Relaxed structures: TiCrAlC

Films of TiCrAlC with (10-10) faces were cut to different thicknesses. Each has the bulk's composition, and bare surfaces. The in-plane lattice was held at the bulk's, and all atoms relaxed.

The (10-10) surface of TiCrAlC (P-3m1), 5.1 Å film, relaxed in PBE (Quantum ESPRESSO) (doubtful):
16
Lattice="2.9617 0 0 0 13.1198 0 0 0 17.2773" pbc="T T F"
Al 0 8.642 5.584
Ti 0 1.984 7.272
C 1.481 6.016 7.348
C 1.481 0.58 7.373
Cr 0 4.798 7.393
Al 1.481 9.628 7.717
Ti 0 12.263 7.74
Cr 0 7.258 7.853
Cr 1.481 5.861 9.425
Ti 1.481 0.857 9.538
Al 0 3.492 9.56
C 0 7.104 9.93
Cr 1.481 8.322 9.884
C 0 12.54 9.904
Ti 1.481 11.136 10.005
Al 1.481 4.477 11.693

The (10-10) surface of TiCrAlC (P-3m1), 7.7 Å film, relaxed in PBE (Quantum ESPRESSO) (doubtful):
24
Lattice="2.9617 0 0 0 13.1198 0 0 0 19.8437" pbc="T T F"
Al 0 9.519 6.522
Ti 0 1.6 6.654
Cr 0 5.271 6.909
C 1.481 0.329 7.18
C 1.481 6.395 7.314
Ti 0 12.172 7.989
Cr 0 7.438 8.166
Al 0 3.463 8.555
Al 1.481 9.656 8.862
Ti 1.481 1.224 9.189
Cr 1.481 5.502 9.182
C 0 0 9.922
C 0 6.56 9.922
Cr 1.481 7.618 10.662
Ti 1.481 11.895 10.654
Al 1.481 3.464 10.982
Al 0 9.657 11.289
Cr 0 5.682 11.678
Ti 0 0.947 11.854
C 1.481 6.725 12.529
C 1.481 12.791 12.664
Cr 0 7.849 12.935
Ti 0 11.519 13.19
Al 0 3.601 13.321

The (10-10) surface of TiCrAlC (P-3m1), 10.3 Å film, relaxed in PBE (Quantum ESPRESSO) (doubtful):
32
Lattice="2.9617 0 0 0 13.1198 0 0 0 22.41" pbc="T T F"
Ti 0 1.51 6.56
Al 0 9.528 6.644
Cr 0 5.416 6.892
C 1.481 0.255 7.113
C 1.481 6.509 7.366
Ti 0 12.139 7.983
Cr 0 7.502 8.267
Al 0 3.488 8.408
Al 1.481 9.675 9.015
Ti 1.481 1.233 9.081
Cr 1.481 5.528 9.17
C 0 0.015 9.869
C 0 6.564 9.982
Ti 1.481 11.978 10.721
Cr 1.481 7.605 10.781
Al 1.481 3.457 10.853
Cr 0 5.515 11.629
Al 0 9.663 11.557
Ti 0 1.142 11.689
C 1.481 6.556 12.428
C 1.481 13.105 12.541
Cr 0 7.592 13.24
Ti 0 11.887 13.329
Al 0 3.444 13.395
Al 1.481 9.632 14.002
Cr 1.481 5.618 14.143
Ti 1.481 0.98 14.427
C 0 6.611 15.044
C 0 12.865 15.298
Cr 1.481 7.704 15.518
Al 1.481 3.592 15.766
Ti 1.481 11.609 15.85

The (10-10) surface of TiCrAlC (P-3m1), 12.8 Å film, relaxed in PBE (Quantum ESPRESSO) (doubtful):
40
Lattice="2.9617 0 0 0 13.1198 0 0 0 24.9764" pbc="T T F"
Ti 0 1.505 6.549
Al 0 9.511 6.658
Cr 0 5.457 6.908
C 1.481 0.24 7.082
C 1.481 6.537 7.399
Ti 0 12.127 7.958
Cr 0 7.512 8.307
Al 0 3.507 8.396
Ti 1.481 1.234 9.036
Al 1.481 9.675 9.036
Cr 1.481 5.548 9.209
C 0 0.005 9.834
C 0 6.587 10.028
Ti 1.481 11.976 10.696
Al 1.481 3.47 10.839
Cr 1.481 7.618 10.84
Ti 0 1.161 11.623
Al 0 9.677 11.621
Cr 0 5.524 11.663
C 1.481 0 12.488
C 1.481 6.56 12.488
Cr 0 7.596 13.313
Al 0 3.443 13.356
Ti 0 11.958 13.353
Cr 1.481 5.502 14.137
Al 1.481 9.65 14.138
Ti 1.481 1.144 14.281
C 0 6.533 14.948
C 0 13.115 15.143
Cr 1.481 7.572 15.767
Al 1.481 3.445 15.94
Ti 1.481 11.886 15.94
Al 0 9.613 16.58
Cr 0 5.607 16.669
Ti 0 0.993 17.018
C 1.481 6.583 17.577
C 1.481 12.88 17.895
Cr 0 7.662 18.068
Al 0 3.609 18.318
Ti 0 11.615 18.427
